Relaxed structures: PtZnGa2Al2

Films of PtZnGa2Al2 with (010) faces were cut to different thicknesses. Each has the bulk's composition, and bare surfaces. Indices refer to the conventional cell of the ordered crystal (Cm). On the hexagonal axes of the simpler crystal in which Al and Ga aren't told apart, (010) is of the type {11-20}. The in-plane lattice was held at the bulk's, and all atoms relaxed.

The (010) surface of PtZnGa2Al2 (R3m), 4.2 Å film, relaxed in PBEsol (GPAW):
12
Lattice="7.2855 -0.0122 0 -2.4058 6.842 0 0 0 15.0928" pbc="T T F"
Zn 1.213 1.732 6.289
Ga 3.576 2.608 6.497
Al 6.153 0.735 6.58
Ga 1.196 4.356 6.588
Al -1.188 5.943 6.614
Pt 3.69 5.116 6.671
Pt 4.893 1.695 8.422
Ga 2.399 0.935 8.505
Al 0.015 2.522 8.479
Al 4.95 4.156 8.513
Ga 2.373 6.029 8.596
Zn 0.01 5.153 8.803

The (010) surface of PtZnGa2Al2 (R3m), 6.3 Å film, relaxed in PBEsol (GPAW):
18
Lattice="7.2855 -0.0122 0 -2.4058 6.842 0 0 0 17.1856" pbc="T T F"
Zn 1.246 1.741 6.365
Ga 1.198 4.373 6.435
Al -1.252 5.907 6.449
Ga 3.733 2.555 6.457
Al 6.073 0.75 6.581
Pt 3.666 5.095 6.564
Ga 2.4 0.928 8.593
Pt 4.944 1.704 8.593
Al 0.046 2.598 8.593
Al 4.821 4.267 8.593
Zn -0.031 5.19 8.593
Ga 2.408 5.94 8.593
Al 6.073 0.75 10.605
Pt 3.666 5.095 10.622
Ga 3.733 2.555 10.729
Al -1.252 5.907 10.737
Zn 1.246 1.741 10.82
Ga 1.198 4.373 10.75

The (010) surface of PtZnGa2Al2 (R3m), 8.4 Å film, relaxed in PBEsol (GPAW):
24
Lattice="7.2855 -0.0122 0 -2.4058 6.842 0 0 0 19.2784" pbc="T T F"
Zn 1.239 1.721 6.335
Ga 3.617 2.602 6.499
Ga 1.199 4.438 6.453
Al -1.198 5.848 6.496
Al 6.157 0.699 6.643
Pt 3.693 5.096 6.615
Ga 2.443 0.839 8.481
Pt 4.904 1.715 8.53
Al -0.034 2.639 8.459
Ga 2.423 5.95 8.644
Al 4.841 4.271 8.651
Zn -0.006 5.162 8.735
Zn 1.197 1.741 10.543
Al 6.044 0.85 10.627
Ga 3.626 2.529 10.634
Pt 3.701 5.136 10.749
Ga 1.24 4.26 10.798
Al -1.237 6.06 10.82
Al 4.954 4.12 12.636
Pt 4.896 1.675 12.663
Ga 2.402 1.017 12.826
Al 0.005 2.427 12.783
Ga 2.414 6.023 12.78
Zn 0.037 5.142 12.943
